Relaxed structures: LiCoPO4

A uniaxial stress strained LiCoPO4 along [010]. Positive strain is tensile. The atoms and the rest of the lattice relaxed, so that the only stress is the imposed one.

LiCoPO4 (Pnma), spin-polarized, relaxed in PBE (Quantum ESPRESSO):
{"group": "Pnma", "cell": {"a": 9.146, "b": 6.343, "c": 4.914}, "sites": [["Co", "4b", 0, 0, 0.5], ["Li", "4c", 0.1639, 0.25, 0.0331], ["O", "4c", 0.1392, 0.75, 0.7217], ["O", "4c", 0.1501, 0.25, 0.5863], ["O", "8d", 0.1178, 0.5474, 0.1653], ["P", "4c", 0.1789, 0.75, 0.0312]]}

LiCoPO4 (Pnma), +1.5% uniaxial strain along [010], spin-polarized, relaxed in PBE (Quantum ESPRESSO):
{"group": "Pnma", "cell": {"a": 9.103, "b": 6.438, "c": 4.9}, "sites": [["Co", "4b", 0, 0, 0.5], ["Li", "4c", 0.1628, 0.25, 0.0354], ["O", "4c", 0.1384, 0.75, 0.7214], ["O", "4c", 0.1488, 0.25, 0.5837], ["O", "8d", 0.1185, 0.5497, 0.1657], ["P", "4c", 0.1791, 0.75, 0.0314]]}

LiCoPO4 (Pnma), +3% uniaxial strain along [010], spin-polarized, relaxed in PBE (Quantum ESPRESSO):
{"group": "Pnma", "cell": {"a": 9.063, "b": 6.534, "c": 4.886}, "sites": [["Co", "4b", 0, 0, 0.5], ["Li", "4c", 0.162, 0.25, 0.0375], ["O", "4c", 0.1376, 0.75, 0.7211], ["O", "4c", 0.1477, 0.25, 0.5812], ["O", "8d", 0.1191, 0.552, 0.1662], ["P", "4c", 0.1793, 0.75, 0.0317]]}

LiCoPO4 (Pnma), +3% uniaxial strain along [010], other dimensions held, spin-polarized, relaxed in PBE (Quantum ESPRESSO):
{"group": "Pnma", "cell": {"a": 9.146, "b": 6.534, "c": 4.914}, "sites": [["Co", "4b", 0, 0, 0.5], ["Li", "4c", 0.1637, 0.25, 0.0418], ["O", "4c", 0.1372, 0.75, 0.7248], ["O", "4c", 0.1494, 0.25, 0.5815], ["O", "8d", 0.1189, 0.5522, 0.1686], ["P", "4c", 0.1789, 0.75, 0.0338]]}
